Relaxed structures: Hf2SSe2Te

In Hf2SSe2Te, one Te atom in 4 was replaced by As or Sb. All runs used one cell of 24 atoms, in which the atoms and the lattice relaxed.

Hf2SSe2Te (P3m1), relaxed in PBE+D3(BJ) (VASP):
{"group": "P3m1", "cell": {"a": 3.623, "c": 12.7}, "sites": [["Hf", "1b", "1/3", "2/3", 0.2526], ["Hf", "1b", "1/3", "2/3", 0.7641], ["S", "1c", "2/3", "1/3", 0.3698], ["Se", "1a", 0, 0, 0.8906], ["Se", "1c", "2/3", "1/3", 0.1171], ["Te", "1a", 0, 0, 0.6059]]}

Hf2SSe2Te (P3m1), relaxed in r2SCAN+rVV10 (VASP):
{"group": "P3m1", "cell": {"a": 3.67, "c": 13.065}, "sites": [["Hf", "1c", "2/3", "1/3", 0.2521], ["Hf", "1c", "2/3", "1/3", 0.7631], ["S", "1b", "1/3", "2/3", 0.365], ["Se", "1a", 0, 0, 0.8845], ["Se", "1b", "1/3", "2/3", 0.122], ["Te", "1a", 0, 0, 0.6132]]}

As substituting for Te in Hf2SSe2Te (P3m1), 1 in 4, relaxed in PBE+D3(BJ) (VASP):
{"group": "P3m1", "cell": {"a": 7.206, "c": 12.563}, "sites": [["As", "1a", 0, 0, 0.618], ["Hf", "1b", "1/3", "2/3", 0.256], ["Hf", "1b", "1/3", "2/3", 0.76], ["Hf", "3d", 0.3275, 0.1638, 0.7605], ["Hf", "3d", 0.3332, 0.1666, 0.2535], ["S", "1c", "2/3", "1/3", 0.3719], ["S", "3d", 0.1655, 0.331, 0.3737], ["Se", "1a", 0, 0, 0.8955], ["Se", "1c", "2/3", "1/3", 0.1162], ["Se", "3d", 0.0005, 0.5002, 0.8889], ["Se", "3d", 0.1674, 0.3348, 0.1175], ["Te", "3d", 0.5, 0.0001, 0.6001]]}

Sb substituting for Te in Hf2SSe2Te (P3m1), 1 in 4, relaxed in PBE+D3(BJ) (VASP):
{"group": "P3m1", "cell": {"a": 7.163, "c": 12.813}, "sites": [["Hf", "1b", "1/3", "2/3", 0.254], ["Hf", "1b", "1/3", "2/3", 0.7615], ["Hf", "3d", 0.3332, 0.1666, 0.7686], ["Hf", "3d", 0.3336, 0.1668, 0.2511], ["S", "1c", "2/3", "1/3", 0.3686], ["S", "3d", 0.166, 0.3319, 0.3695], ["Sb", "1a", 0, 0, 0.5913], ["Se", "1a", 0, 0, 0.8946], ["Se", "1c", "2/3", "1/3", 0.1164], ["Se", "3d", 0.0013, 0.5007, 0.8928], ["Se", "3d", 0.1672, 0.3345, 0.1173], ["Te", "3d", 0.0001, 0.5001, 0.6052]]}

Sb substituting for Te in Hf2SSe2Te (P3m1), 1 in 4, relaxed in r2SCAN+rVV10 (VASP):
{"group": "P3m1", "cell": {"a": 7.258, "c": 13.196}, "sites": [["Hf", "1b", "1/3", "2/3", 0.2514], ["Hf", "1b", "1/3", "2/3", 0.759], ["Hf", "3d", 0.3329, 0.1665, 0.7694], ["Hf", "3d", 0.3334, 0.1667, 0.2506], ["S", "1c", "2/3", "1/3", 0.3634], ["S", "3d", 0.1666, 0.3332, 0.3635], ["Sb", "1a", 0, 0, 0.6012], ["Se", "1a", 0, 0, 0.8894], ["Se", "1c", "2/3", "1/3", 0.1214], ["Se", "3d", 0.0019, 0.501, 0.8866], ["Se", "3d", 0.1668, 0.3336, 0.1216], ["Te", "3d", 0.5003, 0.0006, 0.6129]]}
